Crystal record: Sr4Au3Sb (I4/mmm)

Sr4Au3Sb was derived from Ca4Au3Sb (I4/mmm) by replacing Ca by Sr.

We optimised the atoms and lattice with plane-wave PBEsol, keeping the symmetry. For comparison we relaxed it with the hybrid HSE06 and the machine-learned potential PET-MAD-S 1.6.

Computing times, on virtual CPUs of a shared AMD EPYC server
Method | k-points | One run
PBEsol | 8×8×8 | 66 s on 1 CPU
r2SCAN | 8×8×8 | 78 s on 1 CPU
HSE06 | 7×7×7 | 2.5 min on 12 CPUs
HSE12s | 7×7×7 | 2.3 min on 12 CPUs
PET-MAD-S 1.6 | n/a | under 1 s on 1 CPU
One run is the wall time to compute the 8-atom cell from scratch, at fixed geometry with those k-points, plus any analysis of its bands, orbitals and charges, which differs between methods.

HSE06 tends to make a metal's bands too wide and its moments too large, so a GGA is often nearer to measurement. The density of states is a broadened average over interpolated bands, and can be 20% or more from the value at the Fermi level itself.

Property | Method and value
Formation energy (eV/atom) | PBEsol gives −0.770, HSE06 gives −0.794, PET-MAD-S 1.6 gives −0.898
Volume per atom (Å³) | PBEsol gives 27.93, HSE06 gives 29.69, PET-MAD-S 1.6 gives 29.02
Bulk modulus (GPa) | PBEsol gives 44, HSE06 gives 38, PET-MAD-S 1.6 gives 40
Density of states at E_F (states/eV per atom) | PBEsol gives 0.55, HSE06 gives 0.50
Shear modulus (GPa) | PBEsol gives 22, HSE06 gives 20, PET-MAD-S 1.6 gives 24
Debye temperature from elasticity (K) | PBEsol gives 182, HSE06 gives 174, PET-MAD-S 1.6 gives 190

It has no band gap in PBEsol. It has none in HSE06 or HSE12s either.

At 0 K, PBEsol finds no imaginary vibration at the zone centre.

The crystal is tetragonal (I4/mmm). Its primitive cell in POSCAR format:
Sr4Au3Sb
1.0
0 -5.4135 0
-5.4135 0 0
2.7068 -2.7068 -7.6243
Sr Sb Au
4 1 3
Direct
0.6277 0.8723 0.7446
0.3723 0.1277 0.2554
0.1277 0.3723 0.7446
0.8723 0.6277 0.2554
0.5 0.5 0
0 0 0
0.2468 0.7532 0.5064
0.7532 0.2468 0.4936